Sn3GeSi6 (R3m)

The starting structure is that of Si (Fd-3m), with 1/10 of the Si replaced by Ge and 3/10 of the Si replaced by Sn in one ordered arrangement.

The DFT code relaxed the cell in PBEsol, with the DFT code's soft PAW datasets, plane waves to 420 eV, Gaussian smearing of 0.1 eV. That geometry also served for the hybrid HSE06. A copy was also relaxed with the machine-learned potential PET-MAD-S 1.6.

Computing times, on virtual CPUs of a shared Intel Xeon (Granite Rapids) server
Method | k-points | One run
PBEsol | 8×8×8 | 3.9 min on 1 CPU
r2SCAN+SOC | 8×8×8 | 8.3 min on 4 CPUs
HSE06 | 5×5×5 | 2.9 min on 6 CPUs
PET-MAD-S 1.6 | n/a | under 1 s on 1 CPU
One run is the wall time to compute the 10-atom cell from scratch, at fixed geometry with those k-points, plus any analysis of its bands, orbitals and charges, which differs between methods.

Trigonal, R3m (No. 160, hexagonal axes), with a = 4.088 Å, c = 50.370 Å
Si 3a (0, 0, 0.0996), 3a (0, 0, 0.8503), 3a (0, 0, 0.5034), 3a (0, 0, 0.8968), 3a (0, 0, 0.6473), 3a (0, 0, 0.3005)
Ge 3a (0, 0, 0.0524)
Sn 3a (0, 0, 0.6989), 3a (0, 0, 0.4518), 3a (0, 0, 0.2489)

Property | Method and value
Band gap (eV) | PBEsol gives 0.00, HSE06 gives 0.31
Formation energy (eV/atom) | PBEsol gives 0.138, PET-MAD-S 1.6 gives 0.143
Volume per atom (Å³) | PBEsol gives 24.31, PET-MAD-S 1.6 gives 24.53
Bulk modulus (GPa) | PET-MAD-S 1.6 gives 67

It has no band gap in PBEsol.

At 0 K, PET-MAD-S 1.6 finds no imaginary vibration in a supercell of 40 atoms. In PBEsol it is unstable against its elements.